Computed properties of TaAu6Sb (P4/mmm)

This crystal was modelled from TaPd6Sb (P4/mmm) by replacing Pd by Au.

We optimised the atoms and lattice with plane-wave PBEsol in our DFT code, keeping the symmetry. For comparison we relaxed it with the hybrid HSE06 (our DFT code) and the machine-learned potential MACE-MPA-0.

Computing times, on virtual CPUs of a shared AMD EPYC server
Method | k-points | One run
PBEsol (our DFT code) | 9×9×5 | 44 s on 1 CPU
r2SCAN (our DFT code) | 9×9×5 | 34 s on 1 CPU
TM (VASP) | 9×9×5 | not given
HSE12s (our DFT code) | 7×7×4 | 48 s on 6 CPUs
HSE06 (our DFT code) | 7×7×4 | 66 s on 6 CPUs
MACE-MPA-0 | n/a | under 1 s on 1 CPU
One run is the wall time to compute the 8-atom cell from scratch, at fixed geometry with those k-points, plus any analysis of its bands, orbitals and charges, which differs between methods.

HSE06 tends to make a metal's bands too wide and its moments too large, so a GGA is often nearer to measurement. The density of states is a broadened average over interpolated bands, and can be 20% or more from the value at the Fermi level itself.

{"space_group": "P4/mmm (No. 123)", "abc_angstrom": [4.186, 4.186, 8.282], "angles": [90, 90, 90], "sites": [["Au", "1c", 0.5, 0.5, 0], ["Au", "1d", 0.5, 0.5, 0.5], ["Au", "4i", 0, 0.5, 0.2333], ["Sb", "1b", 0, 0, 0.5], ["Ta", "1a", 0, 0, 0]]}

Property | Method and value
Formation energy (eV/atom) | PBEsol gives 0.085, HSE06 gives 0.142, MACE-MPA-0 gives 0.088
Volume per atom (Å³) | PBEsol gives 18.14, HSE06 gives 18.59, MACE-MPA-0 gives 19.04
Bulk modulus (GPa) | PBEsol gives 146, MACE-MPA-0 gives 118
Density of states at E_F (states/eV per atom) | PBEsol gives 0.73, HSE06 gives 0.59
Shear modulus (GPa) | PBEsol gives 12, MACE-MPA-0 gives 14
Debye temperature from elasticity (K) | PBEsol gives 108, MACE-MPA-0 gives 117

It has no band gap in PBEsol, and the states at the Fermi level are mainly Ta d and Au d. It has none in HSE12s or HSE06 either. The hybrid HSE12s in our DFT code disagrees on the Debye temperature from elasticity, giving 71 K.

At 0 K, PBEsol finds no imaginary vibration at the zone centre, though r2SCAN in our DFT code finds almost no stiffness against one strain. In PBEsol it is unstable against its elements.